Relaxed structures: HfTi5N6

In HfTi5N6, one Ti atom in 15 (site 1 of 3) was replaced by Nb, Pb or Bi. All runs used one cell of 36 atoms, in which the atoms and the lattice relaxed.

HfTi5N6 (P-1), relaxed in PBE:
{"group": "P-1", "cell": {"a": 3.048, "b": 6.093, "c": 6.82, "alpha": 77.02, "beta": 77.09, "gamma": 89.98}, "sites": [["Hf", "1d", 0.5, 0, 0], ["N", "2i", 0.0003, 0.2581, 0.9993], ["N", "2i", 0.3309, 0.9157, 0.338], ["N", "2i", 0.3347, 0.4171, 0.3308], ["Ti", "1e", 0.5, 0.5, 0], ["Ti", "2i", 0.1712, 0.3431, 0.6568], ["Ti", "2i", 0.1716, 0.828, 0.6576]]}

Nb substituting for Ti (site 1 of 3) in HfTi5N6 (P-1), 1 in 15, relaxed in r2SCAN:
36
Lattice="1.4021 -3.0446 -5.921 6.6367 1.5227 -0.0057 -1.4022 -6.0908 5.9217" pbc="T T T"
N 1.045 -3.047 -4.397
Ti 3.195 -3.045 -3.888
N 5.275 -3.084 -3.489
Ti 0.728 -4.575 -2.955
N 2.785 -4.57 -2.474
N 2.713 -1.52 -2.486
Ti 4.831 -4.569 -2.028
Nb 4.828 -1.525 -2.045
N 6.992 -4.567 -1.529
N 0.387 -3.048 -1.517
Ti 2.515 -6.091 -1.019
Ti 2.516 -3.044 -1.023
N 4.517 -6.094 -0.507
N 4.512 -3.07 -0.472
N 4.508 0.029 -0.478
Hf 0 -7.611 0
Hf 0.008 -4.571 0.006
Hf 0.004 -1.521 0.006
N 2.12 -7.614 0.499
N 2.12 -4.57 0.497
N 2.122 -1.518 0.498
Ti 4.116 -7.607 1.016
Ti 4.119 -4.563 1.008
Ti 4.12 -1.535 1.027
N -0.352 -6.088 1.523
N -0.352 -3.046 1.523
Ti 1.805 -6.092 2.041
Ti 1.801 -3.047 2.027
N 3.871 -6.051 2.431
N 3.858 -3.043 2.472
Ti 5.93 -6.084 2.954
Ti 5.935 -3.046 2.954
N 1.377 -4.568 3.453
Ti 3.438 -4.56 3.875
N 5.587 -4.567 4.397
Ti 1.111 -6.088 4.906

Nb substituting for Ti (site 1 of 3) in HfTi5N6 (P-1), 1 in 15, relaxed in PBE:
36
Lattice="1.4064 -3.0551 -5.9432 6.6603 1.528 -0.005 -1.4067 -6.1117 5.9438" pbc="T T T"
N 1.048 -3.057 -4.409
Ti 3.203 -3.059 -3.907
N 5.288 -3.09 -3.498
Ti 0.727 -4.59 -2.966
N 2.796 -4.585 -2.482
N 2.732 -1.526 -2.495
Ti 4.851 -4.586 -2.035
Nb 4.852 -1.529 -2.045
N 7.016 -4.582 -1.539
N 0.389 -3.058 -1.527
Ti 2.521 -6.112 -1.023
Ti 2.519 -3.054 -1.024
N 4.529 -6.114 -0.51
N 4.524 -3.08 -0.478
N 4.521 0.028 -0.482
Hf -0.001 -7.637 0
Hf 0.007 -4.587 0.006
Hf 0.004 -1.526 0.006
N 2.13 -7.64 0.503
N 2.13 -4.586 0.501
N 2.133 -1.524 0.501
Ti 4.135 -7.635 1.016
Ti 4.136 -4.578 1.013
Ti 4.136 -1.539 1.03
N -0.353 -6.109 1.534
N -0.354 -3.056 1.534
Ti 1.808 -6.11 2.044
Ti 1.804 -3.058 2.035
N 3.88 -6.076 2.442
N 3.869 -3.054 2.481
Ti 5.951 -6.106 2.966
Ti 5.956 -3.056 2.966
N 1.385 -4.584 3.466
Ti 3.453 -4.575 3.892
N 5.608 -4.582 4.409
Ti 1.112 -6.107 4.924

Pb substituting for Ti (site 1 of 3) in HfTi5N6 (P-1), 1 in 15, relaxed in r2SCAN:
36
Lattice="1.4165 -3.0728 -5.9782 6.7099 1.5383 -0.0053 -1.4138 -6.1689 5.9908" pbc="T T T"
N 7.74 -1.526 -4.441
Ti 3.192 -3.12 -4.035
N 5.33 -3.21 -3.599
Ti 0.83 -4.653 -2.992
N 2.841 -4.618 -2.483
N 2.675 -1.504 -2.542
Ti 4.865 -4.723 -2.042
Pb 4.929 -1.555 -2.009
N 7.066 -4.617 -1.538
N 0.569 -3.089 -1.489
Ti 2.525 -6.194 -1.009
Ti 2.525 -3.143 -0.935
N 4.567 -6.156 -0.481
N 4.571 -3.23 -0.402
N 4.518 0.155 -0.398
Hf 0.007 -7.706 0.007
Hf 0.027 -4.648 0.035
Hf 0.019 -1.519 0.024
N 2.135 -7.679 0.533
N 2.16 -4.62 0.507
N 2.158 -1.564 0.487
Ti 4.165 -7.639 0.97
Ti 4.174 -4.605 1.035
Ti 4.143 -1.618 1.071
N 6.333 -4.629 1.54
N -0.356 -3.089 1.527
Ti 1.773 -6.114 1.98
Ti 1.813 -3.068 2.036
N 3.879 -6.044 2.42
N 3.909 -3.098 2.483
Ti -0.68 -7.662 2.97
Ti -0.682 -4.62 3.013
N 1.4 -4.625 3.488
Ti 3.466 -4.535 3.916
N 5.636 -4.63 4.444
Ti 1.066 -6.097 5.039

Pb substituting for Ti (site 1 of 3) in HfTi5N6 (P-1), 1 in 15, relaxed in PBE:
36
Lattice="1.4208 -3.0844 -6.0018 6.7363 1.5457 -0.0048 -1.4194 -6.1963 6.0164" pbc="T T T"
N 7.768 -1.531 -4.455
Ti 3.201 -3.137 -4.048
N 5.348 -3.231 -3.616
Ti 0.837 -4.669 -3.002
N 2.678 -1.505 -2.556
N 2.853 -4.638 -2.492
Ti 4.885 -4.74 -2.046
Pb 4.946 -1.562 -2.02
N 7.095 -4.636 -1.547
N 0.573 -3.102 -1.497
Ti 2.532 -6.215 -1.014
Ti 2.535 -3.16 -0.929
N 4.581 -6.181 -0.484
N 4.587 -3.246 -0.403
N 4.532 0.158 -0.4
Hf 0.006 -7.737 0.01
Hf 0.027 -4.667 0.036
Hf 0.019 -1.525 0.023
N 2.145 -7.712 0.538
N 2.171 -4.64 0.513
N 2.169 -1.571 0.491
Ti 4.183 -7.664 0.975
Ti 4.192 -4.624 1.041
Ti 4.162 -1.627 1.074
N -0.356 -3.102 1.54
N 6.357 -4.647 1.553
Ti 1.779 -6.136 1.987
Ti 1.817 -3.084 2.043
N 3.89 -6.064 2.43
N 3.92 -3.11 2.496
Ti -0.685 -7.694 2.983
Ti -0.686 -4.641 3.028
N 1.406 -4.643 3.504
Ti 3.482 -4.558 3.935
N 5.659 -4.648 4.461
Ti 1.069 -6.123 5.057

Bi substituting for Ti (site 1 of 3) in HfTi5N6 (P-1), 1 in 15, relaxed in r2SCAN:
36
Lattice="1.4122 -3.0728 -5.986 6.7088 1.5408 -0.002 -1.4156 -6.1568 5.991" pbc="T T T"
N 7.729 -1.518 -4.44
Ti 3.179 -3.125 -4.053
N 5.332 -3.174 -3.585
Ti 0.828 -4.65 -3.001
N 2.832 -4.608 -2.481
N 2.682 -1.521 -2.532
Ti 4.86 -4.724 -2.053
Bi 4.891 -1.547 -2.029
N 7.059 -4.606 -1.539
N 0.505 -3.081 -1.499
Ti 2.516 -6.19 -1.015
Ti 2.495 -3.147 -0.919
N 4.564 -6.142 -0.485
N 4.579 -3.191 -0.425
N 4.542 0.115 -0.41
Hf 0.009 -7.696 0.001
Hf 0.028 -4.644 0.044
Hf 0.036 -1.509 0.036
N 2.135 -7.663 0.529
N 2.158 -4.61 0.509
N 2.164 -1.568 0.488
Ti 4.169 -7.642 0.94
Ti 4.16 -4.587 1.032
Ti 4.133 -1.6 1.085
N 6.33 -4.619 1.544
N -0.36 -3.084 1.531
Ti 1.782 -6.095 1.946
Ti 1.803 -3.067 2.051
N 3.892 -6.053 2.429
N 3.909 -3.09 2.479
Ti -0.671 -7.648 2.962
Ti -0.671 -4.611 3.024
N 1.406 -4.623 3.483
Ti 3.471 -4.512 3.919
N 5.633 -4.617 4.442
Ti 1.045 -6.066 5.037

Bi substituting for Ti (site 1 of 3) in HfTi5N6 (P-1), 1 in 15, relaxed in PBE:
36
Lattice="1.4163 -3.084 -6.0084 6.7359 1.5476 -0.0009 -1.4205 -6.1834 6.0155" pbc="T T T"
N 7.76 -1.524 -4.452
Ti 3.187 -3.141 -4.062
N 5.35 -3.195 -3.6
Ti 0.835 -4.67 -3.008
N 2.844 -4.629 -2.491
N 2.689 -1.526 -2.542
Ti 4.877 -4.742 -2.053
Bi 4.915 -1.555 -2.038
N 7.089 -4.624 -1.547
N 0.51 -3.094 -1.506
Ti 2.525 -6.209 -1.02
Ti 2.506 -3.158 -0.919
N 4.579 -6.166 -0.488
N 4.596 -3.206 -0.425
N 4.556 0.117 -0.41
Hf 0.008 -7.726 0.003
Hf 0.028 -4.662 0.046
Hf 0.033 -1.516 0.034
N 2.146 -7.697 0.532
N 2.17 -4.63 0.514
N 2.173 -1.572 0.494
Ti 4.187 -7.665 0.942
Ti 4.179 -4.607 1.038
Ti 4.152 -1.607 1.086
N -0.36 -3.096 1.545
N 6.355 -4.637 1.557
Ti 1.787 -6.118 1.958
Ti 1.811 -3.081 2.053
N 3.904 -6.072 2.44
N 3.921 -3.102 2.494
Ti -0.674 -7.678 2.974
Ti -0.675 -4.632 3.036
N 1.412 -4.639 3.5
Ti 3.488 -4.536 3.938
N 5.658 -4.635 4.459
Ti 1.05 -6.097 5.057
